Relaxed structures: AlBNAs

Hydrostatic pressure was applied to AlBNAs. The atoms and the lattice relaxed at each pressure.

AlBNAs (P-6m2), at 1.5 GPa, relaxed in PBE+D3(BJ) (VASP):
{"group": "P-6m2", "cell": {"a": 3.246, "c": 6.264}, "sites": [["Al", "1a", 0, 0, 0], ["As", "1d", "1/3", "2/3", 0.5], ["B", "1b", 0, 0, 0.5], ["N", "1e", "2/3", "1/3", 0]]}

AlBNAs (P-6m2), at 3 GPa, relaxed in PBE+D3(BJ) (VASP):
{"group": "P-6m2", "cell": {"a": 3.239, "c": 6.088}, "sites": [["Al", "1a", 0, 0, 0], ["As", "1d", "1/3", "2/3", 0.5], ["B", "1b", 0, 0, 0.5], ["N", "1e", "2/3", "1/3", 0]]}

AlBNAs (P-6m2), at 4.5 GPa, relaxed in PBE+D3(BJ) (VASP):
{"group": "P-6m2", "cell": {"a": 3.233, "c": 5.949}, "sites": [["Al", "1a", 0, 0, 0], ["As", "1d", "1/3", "2/3", 0.5], ["B", "1b", 0, 0, 0.5], ["N", "1e", "2/3", "1/3", 0]]}
